Relaxed structures: NiSnO3

In NiSnO3, a fraction x of the Sn atoms was replaced by Pb. Every composition used one cell of 10 atoms with 2 of these sites, and the atoms and the lattice relaxed.

NiSnO3 (R-3), spin-polarized, relaxed in optPBE-vdW (VASP):
{"group": "R-3", "cell": {"a": 5.333, "c": 14.082}, "sites": [["Ni", "6c", 0, 0, 0.1472], ["O", "18f", 0.0009, 0.7007, 0.75], ["Sn", "6c", 0, 0, 0.3551]]}

NiSnO3 (R-3), spin-polarized, relaxed in r2SCAN+rVV10 (our DFT code):
{"group": "R-3", "cell": {"a": 5.241, "c": 13.865}, "sites": [["Ni", "6c", 0, 0, 0.1473], ["O", "18f", 0.0007, 0.3005, 0.2504], ["Sn", "6c", 0, 0, 0.3544]]}

NiSnO3 (R-3), spin-polarized, relaxed in HISS (our DFT code):
{"group": "R-3", "cell": {"a": 5.214, "c": 13.919}, "sites": [["Ni", "6c", 0, 0, 0.1467], ["O", "18f", 0.0047, 0.3031, 0.2517], ["Sn", "6c", 0, 0, 0.353]]}

Ni2SnPbO6 (R3), spin-polarized, relaxed in PBEsol (our DFT code):
{"group": "R3", "cell": {"a": 5.316, "c": 13.943}, "sites": [["Ni", "3a", 0, 0, 0.1522], ["Ni", "3a", 0, 0, 0.8496], ["O", "9b", 0.0001, 0.3061, 0.245], ["O", "9b", 0.0296, 0.6317, 0.4186], ["Pb", "3a", 0, 0, 0.3663], ["Sn", "3a", 0, 0, 0.6411]]}

Ni2SnPbO6 (R3), spin-polarized, relaxed in optPBE-vdW (VASP):
{"group": "R3", "cell": {"a": 5.41, "c": 14.18}, "sites": [["Ni", "3a", 0, 0, 0.1511], ["Ni", "3a", 0, 0, 0.8508], ["O", "9b", 0.0026, 0.3079, 0.2457], ["O", "9b", 0.0309, 0.635, 0.418], ["Pb", "3a", 0, 0, 0.3653], ["Sn", "3a", 0, 0, 0.6416]]}

Ni2SnPbO6 (R3), spin-polarized, relaxed in r2SCAN+rVV10 (our DFT code):
{"group": "R3", "cell": {"a": 5.316, "c": 13.929}, "sites": [["Ni", "3a", 0, 0, 0.1476], ["Ni", "3a", 0, 0, 0.8495], ["O", "9b", 0.0304, 0.3583, 0.4198], ["O", "9b", 0.0559, 0.6908, 0.9166], ["Pb", "3a", 0, 0, 0.637], ["Sn", "3a", 0, 0, 0.3569]]}

Ni2SnPbO6 (R3), spin-polarized, relaxed in HSE06 (our DFT code):
{"group": "R3", "cell": {"a": 5.319, "c": 14.045}, "sites": [["Ni", "3a", 0, 0, 0.1499], ["Ni", "3a", 0, 0, 0.8528], ["O", "9b", 0.0084, 0.3093, 0.2484], ["O", "9b", 0.0161, 0.7164, 0.7491], ["Pb", "3a", 0, 0, 0.36], ["Sn", "3a", 0, 0, 0.6446]]}

Ni2SnPbO6 (R3), spin-polarized, relaxed in HISS (our DFT code):
{"group": "R3", "cell": {"a": 5.287, "c": 13.969}, "sites": [["Ni", "3a", 0, 0, 0.1494], ["Ni", "3a", 0, 0, 0.8534], ["O", "9b", 0.0095, 0.3099, 0.249], ["O", "9b", 0.0135, 0.7142, 0.7485], ["Pb", "3a", 0, 0, 0.3597], ["Sn", "3a", 0, 0, 0.6449]]}

NiPbO3 (R-3), relaxed in HISS (our DFT code) (doubtful: it relaxed to a cell whose proportions differ from the given one's by over 8%):
{"group": "R-3", "cell": {"a": 4.84, "c": 23.67}, "sites": [["Ni", "6c", 0, 0, 0.1667], ["O", "18f", 0, 0.3744, 0.5428], ["Pb", "6c", 0, 0, 0.4063]]}
